Crystal record: NiSiO3 (C2/c)

The starting structure is a calculated one from the Open Quantum Materials Database.

Method
Structure relaxed by HSE06 in our DFT code. Relaxed separately: r2SCAN (our DFT code) and the machine-learned potential PET-OMat-S.

Computing times, on virtual CPUs of a shared AMD EPYC server
Method | k-points | One run
HSE06 (our DFT code) | 3×3×4 | 78 s on 4 CPUs
r2SCAN (our DFT code) | 3×3×4 | 71 s on 2 CPUs
r2SCAN+rVV10 (our DFT code) | 3×3×4 | 37 s on 2 CPUs
PET-OMat-S | n/a | under 1 s on 1 CPU
PBEsol+DMFT (w2dynamics) | 8×6×6 | not given
One run is the wall time to compute the 20-atom cell from scratch, at fixed geometry with those k-points, plus any analysis of its bands, orbitals and charges, which differs between methods. DMFT's k-points and times are for primitive cells, which can have fewer atoms, and one run covers its bands and all the iterations of its loop.

Bulk NiSiO3 was computed with parallel spins. At its relaxed geometry under PBEsol, the lower of two antiparallel starts ends within 15 meV per magnetic atom, so the true order is left open.

Structure
data_NiSiO3
_symmetry_space_group_name_H-M 'C2/c'
_symmetry_Int_Tables_number 15
_cell_length_a 10.006
_cell_length_b 8.815
_cell_length_c 5.308
_cell_angle_alpha 90
_cell_angle_beta 112.74
_cell_angle_gamma 90
loop_
_atom_site_label
_atom_site_fract_x
_atom_site_fract_y
_atom_site_fract_z
O1 0.1175 0.0913 0.1631
O2 0.3778 0.248 0.3495
O3 0.3478 0.0227 0.6108
Si1 0.2936 0.0897 0.2977
Ni1 0 0.0967 0.75
Ni2 0 0.2526 0.25

Properties
Property | HSE06 | r2SCAN | PET-OMat-S
Band gap (eV) | 4.74 | 2.40 | n/a
Formation energy (eV/atom) | −2.334 | −2.249 | n/a
Spin moment per atom (μB) | 0.40 | 0.40 | n/a
Volume per atom (Å³) | 10.79 | 10.67 | 11.07
Bulk modulus (GPa) | n/a | n/a | 109
Shear modulus (GPa) | n/a | n/a | 62

PBEsol in our DFT code disagrees on the band gap, giving 0.84 eV. Local-orbital optB88-vdW in the program SIESTA disagrees on the band gap, giving 0.86 eV. Dynamical mean-field theory (PBEsol+DMFT in w2dynamics; U = 8.9 eV and J = 0.93 eV on Ni d; a static U of 8 eV on O p) describes the paramagnet at 600 K. Such results depend on U and J, and a gap is typically 0.6 eV off. The paramagnet is an insulator, whose states are 63% Ni d just below the gap and 88% just above. It has a gap of about 5.6 eV and unscreened d moments of up to 1.9 μB.

Stability
At 0 K, PBEsol in our DFT code finds no imaginary vibration at the zone centre.